Relaxed structures: TiAl

In TiAl, every Ti atom was replaced by Nb, Ta or W. Each began in the structure of TiAl, and the atoms and the lattice relaxed within its symmetry.

WAl (P-6m2), held on the lattice of TiAl, relaxed in PBE (VASP):
{"group": "P-6m2", "cell": {"a": 2.88, "c": 4.643}, "sites": [["Al", "1b", 0, 0, 0.5], ["W", "1e", "2/3", "1/3", 0]]}
